Relaxed structures: VNb5N6

Biaxial strain was applied to VNb5N6 in the (11-20) plane. Positive strain is tensile. The atoms and the rest of the lattice relaxed, so that the only stress is the imposed one.

VNb5N6 (P-6m2), -2% biaxial strain in the (11-20) plane, relaxed in PBE (VASP):
{"group": "Amm2", "cell": {"a": 16.142, "b": 2.996, "c": 5.02}, "sites": [["N", "4c", 0.0848, 0, 0.9998], ["N", "4c", 0.2542, 0, 0.9998], ["N", "4c", 0.4232, 0, 0.9997], ["Nb", "2a", 0, 0, 0.3353], ["Nb", "4c", 0.1697, 0, 0.6642], ["Nb", "4c", 0.3395, 0, 0.3353], ["V", "2b", 0.5, 0, 0.6671]]}

VNb5N6 (P-6m2), -1% biaxial strain in the (11-20) plane, relaxed in PBE (VASP):
{"group": "Amm2", "cell": {"a": 16.306, "b": 2.977, "c": 5.071}, "sites": [["N", "4c", 0.0848, 0, 0.9999], ["N", "4c", 0.2541, 0, 0.9999], ["N", "4c", 0.4231, 0, 0.9998], ["Nb", "2a", 0, 0, 0.3343], ["Nb", "4c", 0.1696, 0, 0.6654], ["Nb", "4c", 0.3393, 0, 0.3343], ["V", "2b", 0.5, 0, 0.6669]]}

VNb5N6 (P-6m2), +1% biaxial strain in the (11-20) plane, relaxed in PBE (VASP):
{"group": "Amm2", "cell": {"a": 16.636, "b": 2.938, "c": 5.173}, "sites": [["N", "4c", 0.0847, 0, 0.9998], ["N", "4c", 0.254, 0, 0.9998], ["N", "4c", 0.423, 0, 0.9999], ["Nb", "2a", 0, 0, 0.6675], ["Nb", "4c", 0.1695, 0, 0.332], ["Nb", "4c", 0.3391, 0, 0.6676], ["V", "2b", 0.5, 0, 0.334]]}

VNb5N6 (P-6m2), +2% biaxial strain in the (11-20) plane, relaxed in PBE (VASP):
{"group": "Amm2", "cell": {"a": 16.8, "b": 2.921, "c": 5.225}, "sites": [["N", "4c", 0.0847, 0, 0.9997], ["N", "4c", 0.2539, 0, 0.9997], ["N", "4c", 0.4229, 0, 0.9997], ["Nb", "2a", 0, 0, 0.6679], ["Nb", "4c", 0.1695, 0, 0.3313], ["Nb", "4c", 0.339, 0, 0.668], ["V", "2b", 0.5, 0, 0.3355]]}

VNb5N6 (P-6m2), +2% biaxial strain in the (11-20) plane, other dimensions held, relaxed in PBE (VASP):
{"group": "Amm2", "cell": {"a": 16.8, "b": 2.957, "c": 5.225}, "sites": [["N", "4c", 0.0847, 0, 0.9998], ["N", "4c", 0.2538, 0, 0.9998], ["N", "4c", 0.4226, 0, 0.9997], ["Nb", "2a", 0, 0, 0.6674], ["Nb", "4c", 0.1695, 0, 0.3321], ["Nb", "4c", 0.339, 0, 0.6674], ["V", "2b", 0.5, 0, 0.3351]]}
